Relaxed structures: Ba2BiNbO6

Hydrostatic pressure was applied to Ba2BiNbO6. The atoms and the lattice relaxed at each pressure.

Ba2BiNbO6 (P4/mmm), at 1.5 GPa, relaxed in PBE (Quantum ESPRESSO):
{"group": "P4/mmm", "cell": {"a": 4.311, "c": 8.61}, "sites": [["Ba", "2h", 0.5, 0.5, 0.2472], ["Bi", "1b", 0, 0, 0.5], ["Nb", "1a", 0, 0, 0], ["O", "2e", 0, 0.5, 0.5], ["O", "2f", 0, 0.5, 0], ["O", "2g", 0, 0, 0.2236]]}

Ba2BiNbO6 (P4/mmm), at 3 GPa, relaxed in PBE (Quantum ESPRESSO):
{"group": "P4/mmm", "cell": {"a": 4.295, "c": 8.574}, "sites": [["Ba", "2h", 0.5, 0.5, 0.2475], ["Bi", "1b", 0, 0, 0.5], ["Nb", "1a", 0, 0, 0], ["O", "2e", 0, 0.5, 0.5], ["O", "2f", 0, 0.5, 0], ["O", "2g", 0, 0, 0.2242]]}

Ba2BiNbO6 (P4/mmm), at 4.5 GPa, relaxed in PBE (Quantum ESPRESSO):
{"group": "P4/mmm", "cell": {"a": 4.28, "c": 8.539}, "sites": [["Ba", "2h", 0.5, 0.5, 0.2478], ["Bi", "1b", 0, 0, 0.5], ["Nb", "1a", 0, 0, 0], ["O", "2e", 0, 0.5, 0.5], ["O", "2f", 0, 0.5, 0], ["O", "2g", 0, 0, 0.2248]]}

Ba2BiNbO6 (P4/mmm), at 6 GPa, relaxed in PBE (Quantum ESPRESSO):
{"group": "P4/mmm", "cell": {"a": 4.266, "c": 8.508}, "sites": [["Ba", "2h", 0.5, 0.5, 0.2482], ["Bi", "1b", 0, 0, 0.5], ["Nb", "1a", 0, 0, 0], ["O", "2e", 0, 0.5, 0.5], ["O", "2f", 0, 0.5, 0], ["O", "2g", 0, 0, 0.2253]]}
